Relaxed structures: MgAl5

The outermost plane of Al on both faces of a (010) film of MgAl5 was replaced by Si, Zn or In. The film has 30 atoms in its cell. They relaxed, at the in-plane lattice that an earlier step gave it.

A (010) film of MgAl5, about 7 Å thick ({110} on the underlying cubic axes), relaxed in PBEsol:
30
Lattice="14.0834 0.0131 0 -0.007 4.9815 0 0 0 18.8457" pbc="T T F"
Mg 0 0 6.344
Al 7.042 0.007 6.604
Al 4.607 1.658 6.639
Al 9.47 3.336 6.639
Al 11.71 1.656 6.655
Al 2.366 3.339 6.655
Mg 7.038 2.497 7.881
Al 2.351 0.842 7.972
Al 9.389 0.835 7.987
Al -0.003 2.491 7.961
Al 4.687 4.16 7.987
Al 11.725 4.152 7.972
Mg 0 0 9.423
Al 7.042 0.007 9.423
Al 4.68 1.647 9.423
Al 11.715 1.677 9.423
Al 2.361 3.318 9.423
Al 9.396 3.348 9.423
Al 2.351 0.842 10.873
Al 9.389 0.835 10.859
Al -0.003 2.491 10.885
Al 4.687 4.16 10.859
Al 11.725 4.152 10.873
Mg 7.038 2.497 10.965
Al 7.042 0.007 12.241
Al 4.607 1.658 12.207
Al 11.71 1.656 12.191
Al 2.366 3.339 12.191
Al 9.47 3.336 12.207
Mg 0 0 12.501

A (010) film of MgAl5, about 7 Å thick ({110} on the underlying cubic axes), with Si for the outermost Al, relaxed in PBEsol:
30
Lattice="14.0834 0.0131 0 -0.007 4.9815 0 0 0 19.156" pbc="T T F"
Mg 0 0 6.617
Si 7.042 0.007 7.037
Si 4.394 1.917 7.019
Si 9.682 3.077 7.019
Si 11.774 1.45 7.091
Si 2.303 3.544 7.091
Mg 7.038 2.497 7.855
Al 9.365 0.639 8.124
Al 4.711 4.356 8.124
Al 2.339 1.007 8.2
Al -0.003 2.491 8.165
Al 11.737 3.988 8.2
Mg 0 0 9.578
Al 7.042 0.007 9.578
Al 11.678 1.523 9.578
Al 4.721 1.876 9.578
Al 9.356 3.118 9.578
Al 2.398 3.471 9.578
Al 9.365 0.639 11.032
Al 2.339 1.007 10.956
Al -0.003 2.491 10.992
Al 11.737 3.988 10.956
Al 4.711 4.356 11.032
Mg 7.038 2.497 11.301
Si 7.042 0.007 12.119
Si 11.774 1.45 12.065
Si 4.394 1.917 12.137
Si 9.682 3.077 12.137
Si 2.303 3.544 12.065
Mg 0 0 12.539

A (010) film of MgAl5, about 7 Å thick ({110} on the underlying cubic axes), with Zn for the outermost Al, relaxed in PBEsol:
30
Lattice="14.0834 0.0131 0 -0.007 4.9815 0 0 0 19.156" pbc="T T F"
Mg 0 0 6.53
Zn 7.042 0.007 6.859
Zn 4.618 1.681 6.89
Zn 11.721 1.706 6.914
Zn 2.355 3.288 6.914
Zn 9.459 3.313 6.89
Mg 7.038 2.497 7.935
Al 9.365 0.816 8.048
Al 4.712 4.179 8.048
Al 2.389 0.818 8.068
Al -0.003 2.491 8.076
Al 11.687 4.176 8.068
Mg 0 0 9.578
Al 7.042 0.007 9.578
Al 4.704 1.646 9.578
Al 11.684 1.684 9.578
Al 2.392 3.311 9.578
Al 9.373 3.348 9.578
Al 2.389 0.818 11.088
Al 9.365 0.816 11.108
Al -0.003 2.491 11.08
Al 4.712 4.179 11.108
Al 11.687 4.176 11.088
Mg 7.038 2.497 11.221
Zn 11.721 1.706 12.242
Zn 2.355 3.288 12.242
Zn 7.042 0.007 12.297
Zn 4.618 1.681 12.266
Zn 9.459 3.313 12.266
Mg 0 0 12.626

A (010) film of MgAl5, about 7 Å thick ({110} on the underlying cubic axes), with In for the outermost Al, relaxed in PBEsol:
30
Lattice="14.0834 0.0131 0 -0.007 4.9815 0 0 0 19.156" pbc="T T F"
In 7.042 0.007 6.315
In 4.642 1.761 6.359
In 9.434 3.234 6.359
Mg 0 0 6.499
In 11.746 1.527 6.456
In 2.331 3.468 6.456
Mg 7.038 2.497 8.045
Al 9.385 0.763 8.182
Al 2.355 0.932 8.172
Al -0.003 2.491 8.163
Al 11.721 4.063 8.172
Al 4.691 4.232 8.182
Mg 0 0 9.578
Al 7.042 0.007 9.578
Al 11.732 1.6 9.578
Al 4.672 1.718 9.578
Al 9.404 3.276 9.578
Al 2.345 3.394 9.578
Al 9.385 0.763 10.974
Al 2.355 0.932 10.984
Al -0.003 2.491 10.993
Al 11.721 4.063 10.984
Al 4.691 4.232 10.974
Mg 7.038 2.497 11.112
Mg 0 0 12.657
In 11.746 1.527 12.7
In 2.331 3.468 12.7
In 7.042 0.007 12.841
In 4.642 1.761 12.797
In 9.434 3.234 12.797
